Relaxed structures: Al6N2P3As

In Al6N2P3As, one N atom in 6 (site 1 of 2) was replaced by C, O or Sb. All runs used one cell of 36 atoms, in which the atoms and the lattice relaxed.

C substituting for N (site 1 of 2) in Al6N2P3As (Cm), 1 in 6, relaxed in r2SCAN:
36
Lattice="-2.2942 0 8.2866 -6.8483 -5.334 -0.0653 6.8483 -5.334 0.0653" pbc="T T T"
Al -3.03 -5.334 0.006
Al 3.799 -7.092 0.082
Al 3.799 -3.576 0.082
Al 0.429 -8.894 1.041
Al 0.454 -5.334 1.044
Al 0.429 -1.774 1.041
P -4.986 -5.334 1.401
P 1.849 -7.131 1.485
P 1.849 -3.537 1.485
P -1.701 -8.875 1.963
P -1.695 -5.334 1.96
P -1.701 -1.793 1.963
Al -1.978 -7.116 3.431
Al -1.978 -3.552 3.431
Al 4.883 -5.334 3.471
Al -4.451 -5.334 3.723
Al 2.394 -7.1 3.787
Al 2.394 -3.568 3.787
N -3.669 -7.116 4.333
N -3.669 -3.552 4.333
N 3.203 -5.334 4.363
As -6.72 -5.334 4.642
As 0.112 -7.106 4.682
As 0.112 -3.562 4.682
Al 0.047 -8.87 6.295
Al -3.601 -7.123 6.275
Al 0.022 -5.334 6.3
Al 3.249 -5.334 6.319
Al -3.601 -3.545 6.275
Al 0.047 -1.798 6.295
P -2.216 -8.89 7.004
P -2.274 -5.334 7.012
P -2.216 -1.778 7.004
N -5.246 -7.098 7.321
N -5.246 -3.57 7.321
C 1.605 -5.334 7.404

C substituting for N (site 1 of 2) in Al6N2P3As (Cm), 1 in 6, relaxed in PBEsol:
36
Lattice="-2.2884 0 8.2645 -6.8505 -5.3188 -0.0705 6.8505 -5.3188 0.0705" pbc="T T T"
Al -3.021 -5.319 -0.017
Al 3.809 -7.079 0.066
Al 3.809 -3.559 0.066
Al 0.421 -8.869 1.058
Al 0.449 -5.319 1.064
Al 0.421 -1.768 1.058
P -4.975 -5.319 1.386
P 1.862 -7.113 1.474
P 1.862 -3.525 1.474
P -1.719 -8.848 1.956
P -1.713 -5.319 1.954
P -1.719 -1.789 1.956
Al -1.974 -7.095 3.434
Al -1.974 -3.542 3.434
Al 4.892 -5.319 3.475
Al -4.431 -5.319 3.704
Al 2.417 -7.081 3.772
Al 2.417 -3.557 3.772
N -3.671 -7.096 4.32
N -3.671 -3.542 4.32
N 3.205 -5.319 4.353
As -6.71 -5.319 4.616
As 0.125 -7.08 4.658
As 0.125 -3.557 4.658
Al 0.044 -8.841 6.285
Al -3.601 -7.105 6.256
Al 0.016 -5.319 6.296
Al 3.25 -5.319 6.3
Al -3.601 -3.532 6.256
Al 0.044 -1.797 6.285
P -2.218 -8.868 6.994
P -2.28 -5.319 7.006
P -2.218 -1.77 6.994
N -5.241 -7.08 7.3
N -5.241 -3.558 7.3
C 1.611 -5.319 7.385

O substituting for N (site 1 of 2) in Al6N2P3As (Cm), 1 in 6, spin-polarized, relaxed in r2SCAN:
36
Lattice="-2.292 0.0678 8.1791 -6.729 -5.5213 -0.0792 6.7736 -5.5752 -0.0006" pbc="T T T"
Al 3.8 -7.665 -0.006
Al -2.991 -5.442 0.006
Al 3.675 -3.247 0.108
Al 0.427 -9.217 0.949
Al 0.497 -5.513 1
Al 0.441 -1.805 1.054
P 1.827 -7.398 1.337
P -4.959 -5.463 1.357
P 1.776 -3.631 1.492
P -1.694 -9.147 1.909
P -1.634 -5.477 1.951
P -1.689 -1.827 1.961
Al 4.763 -5.527 3.323
Al -1.935 -7.324 3.352
Al -1.884 -3.661 3.408
Al 2.364 -7.409 3.664
Al -4.383 -5.478 3.655
Al 2.375 -3.654 3.769
N -3.621 -7.293 4.239
N -3.607 -3.657 4.249
N 3.12 -5.571 4.265
As -6.664 -5.453 4.539
As 0.114 -7.349 4.632
As 0.185 -3.67 4.797
Al -0.017 -9.226 6.076
Al 0.016 -1.727 6.146
Al -3.547 -7.288 6.169
Al 0.102 -5.569 6.218
Al 3.234 -5.646 6.183
Al -3.524 -3.673 6.172
P -2.359 -9.228 6.825
P -2.207 -5.5 6.88
P -2.229 -1.845 6.915
O 1.655 -6.168 7.027
N -5.195 -7.05 7.211
N -5.203 -3.693 7.197

O substituting for N (site 1 of 2) in Al6N2P3As (Cm), 1 in 6, spin-polarized, relaxed in PBEsol:
36
Lattice="-2.2829 0.0571 8.129 -6.737 -5.5332 -0.0812 6.7678 -5.5704 0.0125" pbc="T T T"
Al 3.799 -7.662 0.004
Al -2.984 -5.444 -0.006
Al 3.699 -3.25 0.081
Al 0.42 -9.227 0.972
Al 0.487 -5.527 1.013
Al 0.444 -1.813 1.065
P 1.825 -7.408 1.336
P -4.955 -5.481 1.335
P 1.792 -3.649 1.462
P -1.716 -9.171 1.901
P -1.648 -5.485 1.952
P -1.694 -1.842 1.964
Al -1.942 -7.342 3.339
Al 4.761 -5.532 3.329
Al -1.873 -3.673 3.416
Al -4.355 -5.487 3.625
Al 2.393 -7.418 3.653
Al 2.408 -3.664 3.746
N -3.636 -7.31 4.202
N 3.106 -5.573 4.247
N -3.611 -3.669 4.219
As -6.655 -5.456 4.494
As 0.122 -7.37 4.595
As 0.209 -3.678 4.789
Al -0.035 -9.235 6.071
Al -3.563 -7.302 6.121
Al -3.532 -3.681 6.133
Al 0.002 -1.712 6.116
Al 0.073 -5.599 6.187
Al 3.212 -5.632 6.162
P -2.384 -9.234 6.797
P -2.227 -5.514 6.839
P -2.246 -1.846 6.875
O 1.635 -6.135 7.025
N -5.199 -7.064 7.162
N -5.198 -3.704 7.153

Sb substituting for N (site 1 of 2) in Al6N2P3As (Cm), 1 in 6, relaxed in r2SCAN:
36
Lattice="-2.3468 0 8.395 -6.8767 -5.5427 -0.0303 6.8767 -5.5427 0.0303" pbc="T T T"
Al -3.063 -5.543 0.032
Al 3.721 -7.864 0.304
Al 3.721 -3.221 0.304
Al 0.42 -9.269 1.03
Al 0.485 -5.543 1.043
Al 0.42 -1.816 1.03
P -5.046 -5.543 1.453
P 1.761 -7.458 1.552
P 1.761 -3.628 1.552
P -1.685 -9.139 2.042
P -1.694 -5.543 2.024
P -1.685 -1.947 2.042
Al 4.928 -5.543 3.316
Al -1.975 -7.378 3.513
Al -1.975 -3.707 3.513
Al 2.399 -7.375 3.833
Al -4.508 -5.543 3.805
Al 2.399 -3.711 3.833
N 3.289 -5.543 4.266
N -3.694 -7.394 4.41
N -3.694 -3.692 4.41
As -6.783 -5.543 4.742
As 0.122 -7.414 4.751
As 0.122 -3.671 4.751
Al -0.379 -5.543 6.09
Al 3.695 -5.543 6.132
Al 0.029 -9.223 6.289
Al 0.029 -1.863 6.289
Al -3.666 -7.401 6.366
Al -3.666 -3.684 6.366
P -2.213 -9.175 7.066
P -2.471 -5.543 7.125
P -2.213 -1.911 7.066
N -5.337 -7.263 7.453
N -5.337 -3.822 7.453
Sb 1.612 -5.543 7.613

Sb substituting for N (site 1 of 2) in Al6N2P3As (Cm), 1 in 6, relaxed in PBEsol:
36
Lattice="-2.3396 0 8.371 -6.8633 -5.5368 -0.0323 6.8633 -5.5368 0.0323" pbc="T T T"
Al -3.049 -5.537 0.013
Al 3.706 -7.871 0.294
Al 3.706 -3.203 0.294
Al 0.411 -9.266 1.041
Al 0.411 -1.807 1.041
Al 0.483 -5.537 1.056
P -5.024 -5.537 1.444
P 1.758 -7.453 1.549
P 1.758 -3.621 1.549
P -1.7 -9.118 2.038
P -1.704 -5.537 2.019
P -1.7 -1.955 2.038
Al 4.921 -5.537 3.296
Al -1.964 -7.362 3.52
Al -1.964 -3.712 3.52
Al 2.429 -7.367 3.82
Al -4.477 -5.537 3.792
Al 2.429 -3.707 3.82
N 3.283 -5.537 4.247
N -3.69 -7.382 4.397
N -3.69 -3.692 4.397
As 0.144 -7.398 4.731
As -6.773 -5.537 4.71
As 0.144 -3.676 4.731
Al -0.381 -5.537 6.092
Al 3.702 -5.537 6.109
Al 0.021 -9.21 6.266
Al -3.669 -7.396 6.345
Al -3.669 -3.678 6.345
Al 0.021 -1.863 6.266
P -2.215 -9.159 7.051
P -2.48 -5.537 7.121
P -2.215 -1.914 7.051
N -5.327 -7.249 7.42
N -5.327 -3.825 7.42
Sb 1.626 -5.537 7.609
